Relaxed structures: RuO2

Shear strain was applied to RuO2 between [110] and [001]. The strain is the decrease of the right angle between them, in hundredths of a radian. Only the atoms relaxed in the strained cells.

RuO2 (P42/mnm), relaxed in r2SCAN (VASP):
{"group": "P4_2/mnm", "cell": {"a": 4.483, "c": 3.112}, "sites": [["O", "4f", 0.1947, 0.8053, 0.5], ["Ru", "2a", 0, 0, 0]]}

RuO2 (P42/mnm), relaxed in LDA (SIESTA):
{"group": "P4_2/mnm", "cell": {"a": 4.439, "c": 3.082}, "sites": [["O", "4f", 0.1935, 0.8065, 0.5], ["Ru", "2a", 0, 0, 0]]}

RuO2 (P42/mnm), +1.5% shear strain between [110] and [001], relaxed in r2SCAN (VASP):
{"group": "C2/m", "cell": {"a": 6.341, "b": 6.341, "c": 3.113, "beta": 90.86}, "sites": [["O", "4h", 0, 0.1947, 0.5], ["O", "4i", 0.1947, 0.5, 0.0034], ["Ru", "2a", 0, 0, 0], ["Ru", "2d", 0, 0.5, 0.5]]}

RuO2 (P42/mnm), +1.5% shear strain between [110] and [001], relaxed in PBEsol (VASP):
{"group": "C2/m", "cell": {"a": 6.316, "b": 6.316, "c": 3.094, "beta": 90.86}, "sites": [["O", "4h", 0, 0.1939, 0.5], ["O", "4i", 0.1939, 0.5, 0.0038], ["Ru", "2a", 0, 0, 0], ["Ru", "2d", 0, 0.5, 0.5]]}

RuO2 (P42/mnm), +1.5% shear strain between [110] and [001], relaxed in LDA (SIESTA):
{"group": "C2/m", "cell": {"a": 6.278, "b": 6.277, "c": 3.083, "beta": 90.86}, "sites": [["O", "4h", 0, 0.1935, 0.5], ["O", "4i", 0.1935, 0.5, 0.004], ["Ru", "2a", 0, 0, 0], ["Ru", "2d", 0, 0.5, 0.5]]}

RuO2 (P42/mnm), +3% shear strain between [110] and [001], relaxed in r2SCAN (VASP):
{"group": "C2/m", "cell": {"a": 6.341, "b": 6.341, "c": 3.113, "beta": 91.72}, "sites": [["O", "4h", 0, 0.1947, 0.5], ["O", "4i", 0.1947, 0.5, 0.0069], ["Ru", "2a", 0, 0, 0], ["Ru", "2d", 0, 0.5, 0.5]]}

RuO2 (P42/mnm), +3% shear strain between [110] and [001], relaxed in PBEsol (VASP):
{"group": "C2/m", "cell": {"a": 6.317, "b": 6.316, "c": 3.094, "beta": 91.72}, "sites": [["O", "4h", 0, 0.1939, 0.5], ["O", "4i", 0.1939, 0.5, 0.0076], ["Ru", "2a", 0, 0, 0], ["Ru", "2d", 0, 0.5, 0.5]]}

RuO2 (P42/mnm), +3% shear strain between [110] and [001], relaxed in LDA (SIESTA):
{"group": "C2/m", "cell": {"a": 6.278, "b": 6.277, "c": 3.083, "beta": 91.72}, "sites": [["O", "4h", 0, 0.1935, 0.5], ["O", "4i", 0.1935, 0.5, 0.0081], ["Ru", "2a", 0, 0, 0], ["Ru", "2d", 0, 0.5, 0.5]]}

RuO2 (P42/mnm), +4.5% shear strain between [110] and [001], relaxed in r2SCAN (VASP):
{"group": "C2/m", "cell": {"a": 6.342, "b": 6.341, "c": 3.113, "beta": 92.58}, "sites": [["O", "4h", 0, 0.1947, 0.5], ["O", "4i", 0.1947, 0.5, 0.0104], ["Ru", "2a", 0, 0, 0], ["Ru", "2d", 0, 0.5, 0.5]]}

RuO2 (P42/mnm), +4.5% shear strain between [110] and [001], relaxed in PBEsol (VASP):
{"group": "C2/m", "cell": {"a": 6.318, "b": 6.316, "c": 3.095, "beta": 92.58}, "sites": [["O", "4h", 0, 0.194, 0.5], ["O", "4i", 0.1939, 0.5, 0.0115], ["Ru", "2a", 0, 0, 0], ["Ru", "2d", 0, 0.5, 0.5]]}

RuO2 (P42/mnm), +4.5% shear strain between [110] and [001], relaxed in LDA (SIESTA):
{"group": "C2/m", "cell": {"a": 6.279, "b": 6.277, "c": 3.083, "beta": 92.58}, "sites": [["O", "4h", 0, 0.1935, 0.5], ["O", "4i", 0.1935, 0.5, 0.0121], ["Ru", "2a", 0, 0, 0], ["Ru", "2d", 0, 0.5, 0.5]]}
